Relaxed structures: SrZrO3

The crystal structure of SrZrO3 was changed from Pm-3m to P4mm, R3m or Amm2. The composition was held, and the atoms and the lattice relaxed within each structure's symmetry.

SrZrO3 (Amm2), unstable to distortion according to a learned potential, relaxed in PBE (VASP):
{"group": "Amm2", "cell": {"a": 4.167, "b": 5.893, "c": 5.954}, "sites": [["O", "2a", 0, 0, 0.4778], ["O", "4e", 0.5, 0.2413, 0.2326], ["Sr", "2a", 0, 0, 0.0336], ["Zr", "2b", 0.5, 0, 0.5032]]}
